Crystal record: PtCo2NiB4 (Pm)

This crystal was built from FeCo2NiB4 (Pm; itself made from FeB by substitution) by replacing Fe by Pt.

How was it computed?
Structure relaxed by PBEsol in the program VASP. Relaxed separately: the machine-learned potential MACE-MPA-0.

Computing times, on virtual CPUs of a shared Intel Xeon server
Method | k-points | One run
PBEsol (VASP) | 10×12×7 | 78 s on 4 CPUs
r2SCAN (VASP) | 10×12×7 | 5.2 min on 4 CPUs
MACE-MPA-0 | n/a | under 1 s on 1 CPU
One run is the wall time to compute the 8-atom cell from scratch, at fixed geometry with those k-points, plus any analysis of its bands, orbitals and charges, which differs between methods.

The properties listed below are for a state with no moment on Co or Ni. The density of states is a broadened average over interpolated bands, and can be 20% or more from the value at the Fermi level itself.

Where are the atoms?
The crystal is monoclinic (Pm). Its primitive cell in fractional coordinates:
a, b, c = 3.957, 3.052, 5.584 Å; α, β, γ = 90°, 92.18°, 90°
B 0.874 0.5 0.0132
B 0.1347 0 0.9597
B 0.386 0 0.4807
B 0.6039 0.5 0.55
Pt 0.8879 0 0.3231
Co 0.3732 0.5 0.1605
Co 0.6208 0 0.8223
Ni 0.1194 0.5 0.6904

What does the calculation predict?
Formation energy (eV/atom): PBEsol gives −0.267, MACE-MPA-0 gives −0.168
Volume per atom (Å³): PBEsol gives 8.42, MACE-MPA-0 gives 8.66
Bulk modulus (GPa): MACE-MPA-0 gives 279
Density of states at E_F (states/eV per atom): PBEsol gives 0.52

It has no band gap in PBEsol.

What is known of its stability?
At 0 K, MACE-MPA-0 finds no imaginary vibration in a supercell of 64 atoms.